Relaxed structures: Cu9ZnGa2

One point defect at a time was put into Cu9ZnGa2: Cu vacancy (site 1 of 4); Zn-on-Cu antisite (site 1 of 4); Cu-on-Ga antisite. The perfect cell has 48 atoms. Its lattice was held, and the atoms relaxed.

A neutral Cu vacancy (site 1 of 4) in Cu9ZnGa2 (P4/mmm), 48-atom cell, relaxed in r2SCAN:
{"group": "I4/mmm", "cell": {"a": 7.266, "c": 21.947}, "sites": [["Cu", "2b", 0, 0, 0.5], ["Cu", "4c", 0, 0.5, 0], ["Cu", "4e", 0, 0, 0.1659], ["Cu", "4e", 0, 0, 0.3342], ["Cu", "8g", 0, 0.5, 0.1675], ["Cu", "16n", 0, 0.249, 0.2502], ["Cu", "16n", 0, 0.2496, 0.0832], ["Cu", "16n", 0, 0.2504, 0.4177], ["Ga", "16m", 0.2497, 0.2497, 0.1659], ["Zn", "8h", 0.243, 0.243, 0]]}

A neutral Cu vacancy (site 1 of 4) in Cu9ZnGa2 (P4/mmm), 48-atom cell, relaxed in PBEsol:
{"group": "I4/mmm", "cell": {"a": 7.239, "c": 21.869}, "sites": [["Cu", "2b", 0, 0, 0.5], ["Cu", "4c", 0, 0.5, 0], ["Cu", "4e", 0, 0, 0.166], ["Cu", "4e", 0, 0, 0.3341], ["Cu", "8g", 0, 0.5, 0.1674], ["Cu", "16n", 0, 0.2491, 0.2501], ["Cu", "16n", 0, 0.2494, 0.0832], ["Cu", "16n", 0, 0.2504, 0.4178], ["Ga", "16m", 0.2498, 0.2498, 0.1659], ["Zn", "8h", 0.2429, 0.2429, 0]]}

A neutral Cu vacancy (site 1 of 4) in Cu9ZnGa2 (P4/mmm), 48-atom cell, relaxed in r2SCAN+rVV10:
{"group": "I4/mmm", "cell": {"a": 7.236, "c": 21.848}, "sites": [["Cu", "2b", 0, 0, 0.5], ["Cu", "4c", 0, 0.5, 0], ["Cu", "4e", 0, 0, 0.166], ["Cu", "4e", 0, 0, 0.3342], ["Cu", "8g", 0, 0.5, 0.1674], ["Cu", "16n", 0, 0.2491, 0.2502], ["Cu", "16n", 0, 0.2493, 0.0831], ["Cu", "16n", 0, 0.2504, 0.4177], ["Ga", "16m", 0.2497, 0.2497, 0.1659], ["Zn", "8h", 0.2429, 0.2429, 0]]}

A neutral Zn-on-Cu antisite (site 1 of 4) in Cu9ZnGa2 (P4/mmm), 48-atom cell, relaxed in r2SCAN:
{"group": "I4/mmm", "cell": {"a": 7.266, "c": 21.947}, "sites": [["Cu", "2b", 0, 0, 0.5], ["Cu", "4c", 0, 0.5, 0], ["Cu", "4e", 0, 0, 0.1667], ["Cu", "4e", 0, 0, 0.3329], ["Cu", "8g", 0, 0.5, 0.1672], ["Cu", "16n", 0, 0.2498, 0.25], ["Cu", "16n", 0, 0.2498, 0.4165], ["Cu", "16n", 0, 0.2515, 0.0832], ["Ga", "16m", 0.2499, 0.2499, 0.1662], ["Zn", "2a", 0, 0, 0], ["Zn", "8h", 0.2463, 0.2463, 0.5]]}

A neutral Zn-on-Cu antisite (site 1 of 4) in Cu9ZnGa2 (P4/mmm), 48-atom cell, relaxed in PBEsol:
{"group": "I4/mmm", "cell": {"a": 7.239, "c": 21.869}, "sites": [["Cu", "2b", 0, 0, 0.5], ["Cu", "4c", 0, 0.5, 0], ["Cu", "4e", 0, 0, 0.1667], ["Cu", "4e", 0, 0, 0.333], ["Cu", "8g", 0, 0.5, 0.1672], ["Cu", "16n", 0, 0.2498, 0.25], ["Cu", "16n", 0, 0.2499, 0.4166], ["Cu", "16n", 0, 0.2515, 0.0831], ["Ga", "16m", 0.2499, 0.2499, 0.1662], ["Zn", "2a", 0, 0, 0], ["Zn", "8h", 0.2464, 0.2464, 0.5]]}

A neutral Zn-on-Cu antisite (site 1 of 4) in Cu9ZnGa2 (P4/mmm), 48-atom cell, relaxed in r2SCAN+rVV10:
{"group": "I4/mmm", "cell": {"a": 7.236, "c": 21.848}, "sites": [["Cu", "2b", 0, 0, 0.5], ["Cu", "4c", 0, 0.5, 0], ["Cu", "4e", 0, 0, 0.1667], ["Cu", "4e", 0, 0, 0.333], ["Cu", "8g", 0, 0.5, 0.1671], ["Cu", "16n", 0, 0.2498, 0.25], ["Cu", "16n", 0, 0.2498, 0.4166], ["Cu", "16n", 0, 0.2514, 0.0831], ["Ga", "16m", 0.2499, 0.2499, 0.1662], ["Zn", "2a", 0, 0, 0], ["Zn", "8h", 0.2464, 0.2464, 0.5]]}

A neutral Cu-on-Ga antisite in Cu9ZnGa2 (P4/mmm), 48-atom cell, relaxed in r2SCAN:
{"group": "I4mm", "cell": {"a": 7.266, "c": 21.947}, "sites": [["Cu", "2a", 0, 0, 0.5836], ["Cu", "8c", 0.2483, 0.2483, 0.5836], ["Cu", "8c", 0.2499, 0.2499, 0.7498], ["Cu", "8c", 0.25, 0.25, 0.9166], ["Cu", "8d", 0, 0.2485, 0.6662], ["Cu", "8d", 0, 0.2486, 0.5007], ["Cu", "8d", 0, 0.2498, 0.1669], ["Cu", "8d", 0, 0.2499, 0.0001], ["Cu", "8d", 0, 0.2501, 0.8328], ["Cu", "8d", 0, 0.2502, 0.3332], ["Ga", "2a", 0, 0, 0.0836], ["Ga", "2a", 0, 0, 0.4171], ["Ga", "2a", 0, 0, 0.9162], ["Ga", "4b", 0, 0.5, 0.0837], ["Ga", "4b", 0, 0.5, 0.4168], ["Zn", "2a", 0, 0, 0.2503], ["Zn", "2a", 0, 0, 0.7492], ["Zn", "4b", 0, 0.5, 0.2495]]}

A neutral Cu-on-Ga antisite in Cu9ZnGa2 (P4/mmm), 48-atom cell, relaxed in PBEsol:
{"group": "I4mm", "cell": {"a": 7.239, "c": 21.869}, "sites": [["Cu", "2a", 0, 0, 0.5837], ["Cu", "8c", 0.2483, 0.2483, 0.5836], ["Cu", "8c", 0.2499, 0.2499, 0.7498], ["Cu", "8c", 0.25, 0.25, 0.9166], ["Cu", "8d", 0, 0.2484, 0.6663], ["Cu", "8d", 0, 0.2485, 0.5007], ["Cu", "8d", 0, 0.2498, 0.167], ["Cu", "8d", 0, 0.2499, 0.0001], ["Cu", "8d", 0, 0.2502, 0.8328], ["Cu", "8d", 0, 0.2502, 0.3331], ["Ga", "2a", 0, 0, 0.0837], ["Ga", "2a", 0, 0, 0.417], ["Ga", "2a", 0, 0, 0.9162], ["Ga", "4b", 0, 0.5, 0.0837], ["Ga", "4b", 0, 0.5, 0.4168], ["Zn", "2a", 0, 0, 0.2502], ["Zn", "2a", 0, 0, 0.7493], ["Zn", "4b", 0, 0.5, 0.2495]]}

A neutral Cu-on-Ga antisite in Cu9ZnGa2 (P4/mmm), 48-atom cell, relaxed in r2SCAN+rVV10:
{"group": "I4mm", "cell": {"a": 7.236, "c": 21.848}, "sites": [["Cu", "2a", 0, 0, 0.0836], ["Cu", "8c", 0.2483, 0.2483, 0.0836], ["Cu", "8c", 0.2499, 0.2499, 0.2498], ["Cu", "8c", 0.25, 0.25, 0.4166], ["Cu", "8d", 0, 0.2485, 0.1663], ["Cu", "8d", 0, 0.2486, 0.0007], ["Cu", "8d", 0, 0.2498, 0.667], ["Cu", "8d", 0, 0.2499, 0.5001], ["Cu", "8d", 0, 0.2501, 0.3328], ["Cu", "8d", 0, 0.2502, 0.8331], ["Ga", "2a", 0, 0, 0.4162], ["Ga", "2a", 0, 0, 0.5836], ["Ga", "2a", 0, 0, 0.9171], ["Ga", "4b", 0, 0.5, 0.0837], ["Ga", "4b", 0, 0.5, 0.4168], ["Zn", "2a", 0, 0, 0.2492], ["Zn", "2a", 0, 0, 0.7502], ["Zn", "4b", 0, 0.5, 0.2495]]}
